Relaxed structures: HgS

Films of HgS were cut with (001) or (100) faces. Each has the bulk's composition, and bare surfaces. The in-plane lattice was held at the bulk's, and all atoms relaxed.

HgS (Pmmn), relaxed in r2SCAN (VASP):
{"group": "Pmmn", "origin": 2, "cell": {"a": 4.208, "b": 13.323, "c": 6.099}, "sites": [["Hg", "2a", 0.25, 0.25, 0.0964], ["Hg", "4e", 0.25, 0.6174, 0.4443], ["S", "2b", 0.25, 0.75, 0.1491], ["S", "4e", 0.25, 0.09, 0.3318]]}

The (001) surface of HgS (Pmmn), 12.4 Å film, relaxed in r2SCAN (VASP):
24
Lattice="4.2078 0 0 0 13.3189 0 0 0 24.0016" pbc="T T F"
S 2.104 0 6.452
Hg 2.104 6.659 7.607
S 2.104 4.373 7.997
S 2.104 8.946 7.997
Hg 2.104 1.536 8.284
Hg 2.104 11.783 8.284
Hg 0 4.549 9.659
Hg 0 8.77 9.659
S 0 2.007 9.832
S 0 11.312 9.832
S 0 6.659 11.041
Hg 0 0 11.428
Hg 2.104 6.659 12.574
S 2.104 0 12.96
S 2.104 4.652 14.169
S 2.104 8.667 14.169
Hg 2.104 2.11 14.342
Hg 2.104 11.208 14.342
Hg 0 5.123 15.718
Hg 0 8.196 15.718
S 0 2.287 16.004
S 0 11.032 16.004
Hg 0 0 16.394
S 0 6.659 17.55

The (001) surface of HgS (Pmmn), 12.4 Å film, relaxed in PBEsol (VASP):
24
Lattice="4.1871 0 0 0 12.9984 0 0 0 24.0016" pbc="T T F"
S 2.094 0 6.325
Hg 2.094 6.499 7.562
S 2.094 4.243 8.074
S 2.094 8.755 8.074
Hg 2.094 1.526 8.153
Hg 2.094 11.473 8.153
S 0 1.925 9.714
Hg 0 4.446 9.708
Hg 0 8.552 9.708
S 0 11.073 9.714
S 0 6.499 11.118
Hg 0 0 11.368
Hg 2.094 6.499 12.634
S 2.094 0 12.884
Hg 2.094 2.053 14.294
S 2.094 4.574 14.287
S 2.094 8.425 14.287
Hg 2.094 10.945 14.294
Hg 0 4.974 15.849
Hg 0 8.025 15.849
S 0 2.256 15.928
S 0 10.742 15.928
Hg 0 0 16.44
S 0 6.499 17.676

The (100) surface of HgS (Pmmn), 8.4 Å film, relaxed in r2SCAN (VASP):
24
Lattice="13.3189 0 0 0 6.1002 0 0 0 19.2808" pbc="T T F"
S 0 0.7 6.207
S 4.535 2.127 6.432
S 8.784 2.127 6.432
Hg 2.065 1.818 6.951
Hg 11.254 1.818 6.951
Hg 6.659 0.919 7.109
Hg 0 5.068 8.06
Hg 4.855 3.614 8.432
Hg 8.464 3.614 8.432
S 2.112 3.845 8.575
S 11.207 3.845 8.575
S 6.659 5.283 8.906
S 0 0.817 10.375
S 4.548 2.255 10.706
S 8.771 2.255 10.706
Hg 1.804 2.486 10.848
Hg 11.515 2.486 10.848
Hg 6.659 1.032 11.221
Hg 0 5.181 12.172
Hg 4.595 4.282 12.33
Hg 8.724 4.282 12.33
S 2.125 3.973 12.848
S 11.194 3.973 12.848
S 6.659 5.4 13.074

The (100) surface of HgS (Pmmn), 8.4 Å film, relaxed in PBEsol (VASP):
24
Lattice="12.9984 0 0 0 6.1795 0 0 0 19.2808" pbc="T T F"
S 0 0.703 6.272
S 4.445 2.319 6.421
S 8.554 2.319 6.421
Hg 2.048 1.868 6.901
Hg 10.951 1.868 6.901
Hg 6.499 1.064 7.11
Hg 0 5.298 8.231
Hg 4.649 3.785 8.488
Hg 8.35 3.785 8.488
S 2.009 3.843 8.604
S 10.99 3.843 8.604
S 6.499 5.432 8.809
S 0 0.747 10.471
S 4.491 2.337 10.677
S 8.508 2.337 10.677
Hg 1.85 2.394 10.793
Hg 11.148 2.394 10.793
Hg 6.499 0.882 11.05
Hg 0 5.116 12.171
Hg 4.451 4.311 12.38
Hg 8.547 4.311 12.38
S 2.054 3.861 12.86
S 10.944 3.861 12.86
S 6.499 5.477 13.009
